Computed properties of Ni2CuZn4 (I4/mmm)

The starting structure is a calculated one from the Alexandria database (agm005839611).

We optimised the atoms and lattice with plane-wave r2SCAN in our DFT code, keeping the symmetry. For comparison we relaxed it with the hybrid HSE06 (our DFT code) and PBEsol (our DFT code).

Computing times, on virtual CPUs of a shared AMD EPYC server
Method | k-points | One run
r2SCAN (our DFT code) | 9×9×9 | 53 s on 1 CPU
PBEsol (our DFT code) | 9×9×9 | 34 s on 1 CPU
TM (VASP) | 9×9×9 | not given
r2SCAN+rVV10 (our DFT code) | 9×9×9 | 36 s on 1 CPU
HSE06 (our DFT code) | 7×7×7 | 50 s on 4 CPUs
One run is the wall time to compute the 7-atom cell from scratch, at fixed geometry with those k-points, plus any analysis of its bands, orbitals and charges, which differs between methods.

The properties listed below are for a state with no moment on Ni. The resistivity is only the part that phonons cause in a perfect, ordered crystal, by the Boltzmann equation with harmonic phonons and no thermal expansion. In tests, half of 74 compounds measured 1.1 to 2 times r2SCAN's value, or 1.2 to 2.1 times PBEsol's, in part from their defects. A quarter measured more, carbides often several times as much, and a few about a third less than was computed. The mean over directions is the inverse of the mean conductivity, and is near a polycrystal's value. HSE06 tends to make a metal's bands too wide and its moments too large, so a GGA is often nearer to measurement. The density of states is a broadened average over interpolated bands, and can be 20% or more from the value at the Fermi level itself.

The crystal is tetragonal, I4/mmm (No. 139), with a = 5.778 Å, c = 5.503 Å. Its sites are Ni 4c (0, 1/2, 0); Cu 2a (0, 0, 0); Zn 8f (1/4, 1/4, 1/4).

Property | Method and value
Formation energy (eV/atom) | r2SCAN gives −0.142, HSE06 gives −0.145, PBEsol gives −0.140
Volume per atom (Å³) | r2SCAN gives 13.12, HSE06 gives 13.55, PBEsol gives 12.99
Resistivity from phonons at 300 K (mean over directions), in μΩ cm | r2SCAN gives 10.1, PBEsol gives 10.3
Bulk modulus (GPa) | PBEsol gives 134
Density of states at E_F (states/eV per atom) | r2SCAN gives 0.32, HSE06 gives 0.26, PBEsol gives 0.33
Shear modulus (GPa) | PBEsol gives 35

It has no band gap in r2SCAN, and the states at the Fermi level are mainly Ni d and Zn p. It has none in HSE06 either.

At 0 K, r2SCAN finds no imaginary vibration in a supercell of 189 atoms, though HSE06 finds almost no stiffness against one strain.